Tetragonal NbMoAgCu from first principles

This crystal was derived from TiMoAgCu (P4mm; itself made from TiCu by substitution) by replacing Ti by Nb.

VASP relaxed the cell in PBEsol, with PBE PAW potentials (Cu, Nb_sv, Mo_sv, Ag), a 500 eV cutoff, Gaussian smearing of 0.1 eV. A copy was also relaxed with the machine-learned potential MACE-MPA-0.

Computing times, on virtual CPUs of a shared server
Method | k-points | One run
PBEsol (VASP) | 11×11×6 | 68 s on 1 CPU
r2SCAN (VASP) | 11×11×6 | 4.4 min on 1 CPU
MACE-MPA-0 | n/a | under 1 s on 1 CPU
One run is the wall time to compute the 4-atom cell from scratch, at fixed geometry with those k-points, plus any analysis of its bands, orbitals and charges, which differs between methods.

The density of states is a broadened average over interpolated bands, and can be 20% or more from the value at the Fermi level itself. The Fermi velocity is from interpolated bands, which at times puts it 10 to 20% too low.

Method | Formation energy (eV/atom) | Volume per atom (Å³) | Density of states at E_F (states/eV per atom) | Mean Fermi velocity (10⁵ m/s)
PBEsol | 0.269 | 15.52 | 0.78 | 3.6
MACE-MPA-0 | 0.254 | 16.26 | n/a | n/a

It has no band gap in PBEsol, and the states at the Fermi level are mainly Mo d and Nb d.

At 0 K, MACE-MPA-0 finds almost no stiffness against one strain. In PBEsol it is unstable against its elements.

The crystal is tetragonal (P4mm). Its primitive cell in fractional coordinates:
a, b, c = 3.28, 3.28, 5.771 Å; α, β, γ = 90°, 90°, 90°
Nb 0 0 0.3799
Cu 0.5 0.5 0.1179
Mo 0.5 0.5 0.6057
Ag 0 0 0.8966